Relaxed structures: WSSe

Biaxial strain was applied to WSSe in the (0001) plane. Positive strain is tensile. Indices refer to the conventional cell of the ordered crystal (P-3m1). The atoms and the rest of the lattice relaxed, so that the only stress is the imposed one.

WSSe (P-3m1), relaxed in LDA (VASP):
{"group": "P-3m1", "cell": {"a": 3.193, "c": 12.51}, "sites": [["S", "2d", "1/3", "2/3", 0.8822], ["Se", "2d", "1/3", "2/3", 0.6234], ["W", "2d", "1/3", "2/3", 0.2402]]}

WSSe (P-3m1), relaxed in r2SCAN+rVV10 (VASP):
{"group": "P-3m1", "cell": {"a": 3.231, "c": 12.832}, "sites": [["S", "2d", "1/3", "2/3", 0.8792], ["Se", "2d", "1/3", "2/3", 0.6277], ["W", "2d", "1/3", "2/3", 0.24]]}

WSSe (P-3m1), -0.8% biaxial strain in the (0001) plane, relaxed in r2SCAN+D3(BJ) (VASP):
{"group": "P-3m1", "cell": {"a": 3.207, "c": 12.784}, "sites": [["S", "2d", "1/3", "2/3", 0.8802], ["Se", "2d", "1/3", "2/3", 0.6263], ["W", "2d", "1/3", "2/3", 0.24]]}

WSSe (P-3m1), -0.8% biaxial strain in the (0001) plane, relaxed in rev-vdW-DF2 (Quantum ESPRESSO):
{"group": "P-3m1", "cell": {"a": 3.209, "c": 12.809}, "sites": [["S", "2d", "1/3", "2/3", 0.8816], ["Se", "2d", "1/3", "2/3", 0.6254], ["W", "2d", "1/3", "2/3", 0.2397]]}

WSSe (P-3m1), -0.8% biaxial strain in the (0001) plane, relaxed in LDA (VASP):
{"group": "P-3m1", "cell": {"a": 3.168, "c": 12.554}, "sites": [["S", "2d", "1/3", "2/3", 0.8826], ["Se", "2d", "1/3", "2/3", 0.6231], ["W", "2d", "1/3", "2/3", 0.2402]]}

WSSe (P-3m1), -1.6% biaxial strain in the (0001) plane, relaxed in r2SCAN+D3(BJ) (VASP):
{"group": "P-3m1", "cell": {"a": 3.181, "c": 12.826}, "sites": [["S", "2d", "1/3", "2/3", 0.8805], ["Se", "2d", "1/3", "2/3", 0.626], ["W", "2d", "1/3", "2/3", 0.24]]}

WSSe (P-3m1), -1.6% biaxial strain in the (0001) plane, relaxed in rev-vdW-DF2 (Quantum ESPRESSO):
{"group": "P-3m1", "cell": {"a": 3.184, "c": 12.856}, "sites": [["S", "2d", "1/3", "2/3", 0.8819], ["Se", "2d", "1/3", "2/3", 0.6251], ["W", "2d", "1/3", "2/3", 0.2397]]}

WSSe (P-3m1), -1.6% biaxial strain in the (0001) plane, relaxed in LDA (VASP):
{"group": "P-3m1", "cell": {"a": 3.142, "c": 12.6}, "sites": [["S", "2d", "1/3", "2/3", 0.883], ["Se", "2d", "1/3", "2/3", 0.6229], ["W", "2d", "1/3", "2/3", 0.2401]]}

WSSe (P-3m1), -2.4% biaxial strain in the (0001) plane, relaxed in r2SCAN+D3(BJ) (VASP):
{"group": "P-3m1", "cell": {"a": 3.155, "c": 12.868}, "sites": [["S", "2d", "1/3", "2/3", 0.8809], ["Se", "2d", "1/3", "2/3", 0.6257], ["W", "2d", "1/3", "2/3", 0.24]]}

WSSe (P-3m1), -2.4% biaxial strain in the (0001) plane, relaxed in rev-vdW-DF2 (Quantum ESPRESSO):
{"group": "P-3m1", "cell": {"a": 3.158, "c": 12.899}, "sites": [["S", "2d", "1/3", "2/3", 0.8822], ["Se", "2d", "1/3", "2/3", 0.6247], ["W", "2d", "1/3", "2/3", 0.2397]]}

WSSe (P-3m1), -2.4% biaxial strain in the (0001) plane, relaxed in LDA (VASP):
{"group": "P-3m1", "cell": {"a": 3.117, "c": 12.648}, "sites": [["S", "2d", "1/3", "2/3", 0.8834], ["Se", "2d", "1/3", "2/3", 0.6226], ["W", "2d", "1/3", "2/3", 0.24]]}

WSSe (P-3m1), -2.4% biaxial strain in the (0001) plane, relaxed in r2SCAN+rVV10 (VASP):
{"group": "P-3m1", "cell": {"a": 3.154, "c": 12.972}, "sites": [["S", "2d", "1/3", "2/3", 0.8801], ["Se", "2d", "1/3", "2/3", 0.6268], ["W", "2d", "1/3", "2/3", 0.2399]]}

WSSe (P-3m1), -2.4% biaxial strain in the (0001) plane, other dimensions held, relaxed in r2SCAN+D3(BJ) (VASP):
{"group": "P-3m1", "cell": {"a": 3.155, "c": 12.745}, "sites": [["S", "2d", "1/3", "2/3", 0.882], ["Se", "2d", "1/3", "2/3", 0.6245], ["W", "2d", "1/3", "2/3", 0.24]]}

WSSe (P-3m1), -2.4% biaxial strain in the (0001) plane, other dimensions held, relaxed in rev-vdW-DF2 (Quantum ESPRESSO):
{"group": "P-3m1", "cell": {"a": 3.158, "c": 12.764}, "sites": [["S", "2d", "1/3", "2/3", 0.8833], ["Se", "2d", "1/3", "2/3", 0.6233], ["W", "2d", "1/3", "2/3", 0.2398]]}

WSSe (P-3m1), -2.4% biaxial strain in the (0001) plane, other dimensions held, relaxed in LDA (VASP):
{"group": "P-3m1", "cell": {"a": 3.117, "c": 12.51}, "sites": [["S", "2d", "1/3", "2/3", 0.8847], ["Se", "2d", "1/3", "2/3", 0.6213], ["W", "2d", "1/3", "2/3", 0.24]]}
